Relaxed structures: Cs2RbAgF6

In Cs2RbAgF6, every Rb atom was replaced by Na or K. Each began in the structure of Cs2RbAgF6, and the atoms and the lattice relaxed within its symmetry.

Cs2RbAgF6 (Fm-3m), relaxed in PBEsol (Quantum ESPRESSO):
{"group": "Fm-3m", "cell": {"a": 9.345}, "sites": [["Ag", "4b", 0, 0, 0.5], ["Cs", "8c", 0.25, 0.25, 0.25], ["F", "24e", 0, 0, 0.2768], ["Rb", "4a", 0, 0, 0]]}

Cs2RbAgF6 (Fm-3m), relaxed in optB88-vdW (VASP):
{"group": "Fm-3m", "cell": {"a": 9.397}, "sites": [["Ag", "4b", 0, 0, 0.5], ["Cs", "8c", 0.25, 0.25, 0.25], ["F", "24e", 0, 0, 0.2763], ["Rb", "4a", 0, 0, 0]]}

Cs2RbAgF6 (Fm-3m), relaxed in MS-B86bl (VASP):
{"group": "Fm-3m", "cell": {"a": 9.706}, "sites": [["Ag", "4b", 0, 0, 0.5], ["Cs", "8c", 0.25, 0.25, 0.25], ["F", "24e", 0, 0, 0.2817], ["Rb", "4a", 0, 0, 0]]}

Cs2RbAgF6 (Fm-3m), relaxed in LDA (SIESTA):
{"group": "Fm-3m", "cell": {"a": 9.107}, "sites": [["Ag", "4b", 0, 0, 0.5], ["Cs", "8c", 0.25, 0.25, 0.25], ["F", "24e", 0, 0, 0.2735], ["Rb", "4a", 0, 0, 0]]}

Cs2NaAgF6 (Fm-3m), relaxed in PBEsol (Quantum ESPRESSO):
{"group": "Fm-3m", "cell": {"a": 8.834}, "sites": [["Ag", "4b", 0, 0, 0.5], ["Cs", "8c", 0.25, 0.25, 0.25], ["F", "24e", 0, 0, 0.2627], ["Na", "4a", 0, 0, 0]]}

Cs2NaAgF6 (Fm-3m), relaxed in optB88-vdW (VASP):
{"group": "Fm-3m", "cell": {"a": 8.865}, "sites": [["Ag", "4b", 0, 0, 0.5], ["Cs", "8c", 0.25, 0.25, 0.25], ["F", "24e", 0, 0, 0.2607], ["Na", "4a", 0, 0, 0]]}

Cs2NaAgF6 (Fm-3m), relaxed in MS-B86bl (VASP):
{"group": "Fm-3m", "cell": {"a": 9.136}, "sites": [["Ag", "4b", 0, 0, 0.5], ["Cs", "8c", 0.25, 0.25, 0.25], ["F", "24e", 0, 0, 0.2667], ["Na", "4a", 0, 0, 0]]}

Cs2NaAgF6 (Fm-3m), relaxed in LDA (SIESTA):
{"group": "Fm-3m", "cell": {"a": 8.605}, "sites": [["Ag", "4b", 0, 0, 0.5], ["Cs", "8c", 0.25, 0.25, 0.25], ["F", "24e", 0, 0, 0.2585], ["Na", "4a", 0, 0, 0]]}

Cs2KAgF6 (Fm-3m), relaxed in PBEsol (Quantum ESPRESSO):
{"group": "Fm-3m", "cell": {"a": 9.172}, "sites": [["Ag", "4b", 0, 0, 0.5], ["Cs", "8c", 0.25, 0.25, 0.25], ["F", "24e", 0, 0, 0.2725], ["K", "4a", 0, 0, 0]]}

Cs2KAgF6 (Fm-3m), relaxed in MS-B86bl (VASP):
{"group": "Fm-3m", "cell": {"a": 9.525}, "sites": [["Ag", "4b", 0, 0, 0.5], ["Cs", "8c", 0.25, 0.25, 0.25], ["F", "24e", 0, 0, 0.2774], ["K", "4a", 0, 0, 0]]}
